Relaxed structures: Ga2PAs

In Ga2PAs, one Ga atom in 18 (site 4 of 6) was replaced by Ge or Sn. All runs used one cell of 36 atoms, in which the atoms and the lattice relaxed.

Ga2PAs (P3m1), relaxed in r2SCAN (VASP):
{"group": "P3m1", "cell": {"a": 3.93, "c": 19.259}, "sites": [["As", "1a", 0, 0, 0.1294], ["As", "1b", "1/3", "2/3", 0.787], ["As", "1c", "2/3", "1/3", 0.9582], ["Ga", "1a", 0, 0, 0.0023], ["Ga", "1a", 0, 0, 0.4978], ["Ga", "1b", "1/3", "2/3", 0.1738], ["Ga", "1b", "1/3", "2/3", 0.6597], ["Ga", "1c", "2/3", "1/3", 0.3356], ["Ga", "1c", "2/3", "1/3", 0.8311], ["P", "1a", 0, 0, 0.6205], ["P", "1b", "1/3", "2/3", 0.2963], ["P", "1c", "2/3", "1/3", 0.4584]]}

Ge substituting for Ga (site 4 of 6) in Ga2PAs (P3m1), 1 in 18, spin-polarized, relaxed in r2SCAN (VASP):
{"group": "P31m", "cell": {"a": 6.838, "c": 19.208}, "sites": [["As", "1a", 0, 0, 0.1296], ["As", "2b", "1/3", "2/3", 0.13], ["As", "3c", 0, 0.3323, 0.7867], ["As", "3c", 0, 0.6663, 0.9583], ["Ga", "1a", 0, 0, 0.002], ["Ga", "2b", "1/3", "2/3", 0.0024], ["Ga", "2b", "1/3", "2/3", 0.4989], ["Ga", "3c", 0, 0.333, 0.174], ["Ga", "3c", 0, 0.3343, 0.6589], ["Ga", "3c", 0, 0.666, 0.3355], ["Ga", "3c", 0, 0.666, 0.8308], ["Ge", "1a", 0, 0, 0.4946], ["P", "1a", 0, 0, 0.619], ["P", "2b", "1/3", "2/3", 0.6211], ["P", "3c", 0, 0.3328, 0.2971], ["P", "3c", 0, 0.6579, 0.4589]]}

Ge substituting for Ga (site 4 of 6) in Ga2PAs (P3m1), 1 in 18, spin-polarized, relaxed in PBEsol (VASP):
{"group": "P31m", "cell": {"a": 6.826, "c": 19.178}, "sites": [["As", "1a", 0, 0, 0.1297], ["As", "2b", "1/3", "2/3", 0.1301], ["As", "3c", 0, 0.3323, 0.7864], ["As", "3c", 0, 0.6663, 0.9582], ["Ga", "1a", 0, 0, 0.0021], ["Ga", "2b", "1/3", "2/3", 0.0025], ["Ga", "2b", "1/3", "2/3", 0.4989], ["Ga", "3c", 0, 0.333, 0.1742], ["Ga", "3c", 0, 0.3343, 0.6586], ["Ga", "3c", 0, 0.6661, 0.8306], ["Ga", "3c", 0, 0.6664, 0.3355], ["Ge", "1a", 0, 0, 0.4947], ["P", "1a", 0, 0, 0.6191], ["P", "2b", "1/3", "2/3", 0.621], ["P", "3c", 0, 0.333, 0.2973], ["P", "3c", 0, 0.6588, 0.4589]]}

Sn substituting for Ga (site 4 of 6) in Ga2PAs (P3m1), 1 in 18, relaxed in r2SCAN (VASP):
{"group": "P31m", "cell": {"a": 6.871, "c": 19.29}, "sites": [["As", "1a", 0, 0, 0.129], ["As", "2b", "1/3", "2/3", 0.1297], ["As", "3c", 0, 0.3338, 0.7883], ["As", "3c", 0, 0.6666, 0.9589], ["Ga", "1a", 0, 0, 0.002], ["Ga", "2b", "1/3", "2/3", 0.0024], ["Ga", "2b", "1/3", "2/3", 0.4993], ["Ga", "3c", 0, 0.3325, 0.1727], ["Ga", "3c", 0, 0.3378, 0.6613], ["Ga", "3c", 0, 0.6639, 0.3321], ["Ga", "3c", 0, 0.6668, 0.8318], ["P", "1a", 0, 0, 0.6271], ["P", "2b", "1/3", "2/3", 0.6216], ["P", "3c", 0, 0.3315, 0.2956], ["P", "3c", 0, 0.6465, 0.4558], ["Sn", "1a", 0, 0, 0.4963]]}

Sn substituting for Ga (site 4 of 6) in Ga2PAs (P3m1), 1 in 18, relaxed in PBEsol (VASP):
{"group": "P31m", "cell": {"a": 6.858, "c": 19.257}, "sites": [["As", "1a", 0, 0, 0.1293], ["As", "2b", "1/3", "2/3", 0.1299], ["As", "3c", 0, 0.3338, 0.788], ["As", "3c", 0, 0.6666, 0.9588], ["Ga", "1a", 0, 0, 0.0022], ["Ga", "2b", "1/3", "2/3", 0.0025], ["Ga", "2b", "1/3", "2/3", 0.4993], ["Ga", "3c", 0, 0.3326, 0.1731], ["Ga", "3c", 0, 0.3379, 0.6608], ["Ga", "3c", 0, 0.6645, 0.3321], ["Ga", "3c", 0, 0.6668, 0.8317], ["P", "1a", 0, 0, 0.6273], ["P", "2b", "1/3", "2/3", 0.6214], ["P", "3c", 0, 0.3318, 0.2959], ["P", "3c", 0, 0.6466, 0.4557], ["Sn", "1a", 0, 0, 0.4963]]}
